Computed properties of VPt2Se3Te3 (P3m1)

The starting structure is that of PtSe2 (P-3m1), with 1/3 of the Pt replaced by V and 1/2 of the Se replaced by Te in one ordered arrangement.

Method
We optimised the atoms and lattice with plane-wave r2SCAN+D3(BJ) in VASP, keeping the symmetry. We then ran the hybrid HSE06+D3(BJ) (VASP) on the result.

Computing times, on virtual CPUs of a shared Intel Xeon server
Method | k-points | One run
r2SCAN+D3(BJ) (VASP) | 10×10×2 | not given
r2SCAN+D3(BJ) (GPAW) | 10×10×2 | 4 min on 8 CPUs
v2-sregTM (VASP) | 10×10×2 | not given
HSE06+D3(BJ) (VASP) | 10×10×2 | not given
PBEsol+DMFT (w2dynamics) | 10×10×2 | not given
One run is the wall time to compute the 9-atom cell from scratch, at fixed geometry with those k-points, plus any analysis of its bands, orbitals and charges, which differs between methods. HSE06+D3(BJ) (VASP) takes its exact exchange from every second k-point along each axis. DMFT's k-points and times are for primitive cells, which can have fewer atoms, and one run covers its bands and all the iterations of its loop.

A machine-learned potential finds that this structure, once disturbed, distorts and gains at least 5 meV per atom. r2SCAN+D3(BJ) tends to overstate a metal's moments. HSE06+D3(BJ) tends to make a metal's bands too wide and its moments too large, so a GGA is often nearer to measurement. The density of states is a broadened average over interpolated bands, and can be 20% or more from the value at the Fermi level itself. The spins were started parallel, and another order may lie lower.

Structure
The crystal is trigonal (P3m1). Its primitive cell in JSON:
{"lattice_angstrom": [[3.842, 0.0, 0.0], [-1.921, 3.3273, 0.0], [0.0, 0.0, 16.1163]], "species": ["V", "Se", "Se", "Se", "Te", "Te", "Te", "Pt", "Pt"], "fractional": [[0.0, 0.0, 0.6778], [0.6667, 0.3333, 0.2391], [0.3333, 0.6667, 0.092], [0.3333, 0.6667, 0.7537], [0.6667, 0.3333, 0.5746], [0.3333, 0.6667, 0.4064], [0.6667, 0.3333, 0.9248], [0.0, 0.0, 0.013], [0.0, 0.0, 0.3186]]}

Properties
Formation energy (eV/atom): r2SCAN+D3(BJ) gives −0.486
Spin moment per atom (μB): r2SCAN+D3(BJ) gives 0.18, HSE06+D3(BJ) gives 0.19
Volume per atom (Å³): r2SCAN+D3(BJ) gives 22.89
Density of states at E_F (states/eV per atom): r2SCAN+D3(BJ) gives 0.39, HSE06+D3(BJ) gives 0.20

It has no band gap in r2SCAN+D3(BJ). It has none in HSE06+D3(BJ) either. Dynamical mean-field theory (PBEsol+DMFT in w2dynamics; U = 4.9 eV and J = 0.64 eV on V d; a static U of 3 eV on Se p and 2 eV on Te p) describes the paramagnet at 600 K. Such results depend on U and J, and some true Mott insulators stay metals. The paramagnet is a metal whose carriers scatter strongly off the large moments of V, so no mass enhancement is given. It has unscreened d moments of up to 2.1 μB.